Computed properties of In2Ga2BAs5 (C2)

In2Ga2BAs5 was derived from In2Ga2BAs5 (I-4m2; itself made from GaAs by substitution) by rearranging the Ga and In atoms into a pattern of space group C2.

We optimised the atoms and lattice with plane-wave HSE06 in VASP, keeping the symmetry. For comparison we relaxed it with r2SCAN (VASP).

Computing times, on virtual CPUs of a shared Intel Xeon server
Method | k-points | One run
HSE06 (VASP) | 2×2×2 | 17 min on 16 CPUs
r2SCAN (VASP) | 4×4×4 | 4 min on 8 CPUs
HSE12 (VASP) | 2×2×2 | 5.2 min on 16 CPUs
One run is the wall time to compute the 20-atom cell from scratch, at fixed geometry with those k-points, plus any analysis of its bands, orbitals and charges, which differs between methods. Semilocal runs correct the energies, forces and stresses of HSE06 (VASP) for a coarse k-mesh, and a single run's time leaves them out.

The HSE06 k-mesh is coarse, which can put its gap about 0.1 eV off.

Method | Band gap (eV) | Formation energy (eV/atom) | Volume per atom (Å³)
HSE06 | 0.65 | −0.177 | 22.86
r2SCAN | 0.20 | −0.182 | 22.93

In HSE06 the valence edge is mainly As p; the conduction edge is mainly As s and B s. The machine-learned potential PET-OMAD-S+D3(BJ) disagrees on the formation energy, giving −0.009 eV/atom. PBEsol in the program GPAW disagrees on the formation energy, giving −0.044 eV/atom. The tight-binding model GFN1-xTB has no result, as it failed a test of convergence.

At 0 K, the machine-learned potential PET-OMAD-S+D3(BJ) finds no imaginary vibration in a supercell of 80 atoms. In HSE06 another ordering, of space group Imm2, lies 3 meV/atom lower.

data_In2Ga2BAs5
_symmetry_space_group_name_H-M 'C2'
_symmetry_Int_Tables_number 5
_cell_length_a 5.616
_cell_length_b 29.017
_cell_length_c 5.61
_cell_angle_alpha 90
_cell_angle_beta 90.04
_cell_angle_gamma 90
loop_
_atom_site_label
_atom_site_fract_x
_atom_site_fract_y
_atom_site_fract_z
B1 0 0.0016 0
B2 0 0.5018 0.5
Ga1 0 0.7997 0
Ga2 0 0.3015 0.5
Ga3 0 0.6984 0.5
In1 0 0.1981 0
As1 0.2578 0.2513 0.736
As2 0.2757 0.1454 0.248
As3 0.2455 0.5393 0.24
As4 0.2526 0.4644 0.7455
As5 0.2476 0.3495 0.2441
In2 0 0.9053 0.5
In3 0 0.4081 0
Ga4 0 0.5916 0
In4 0 0.094 0.5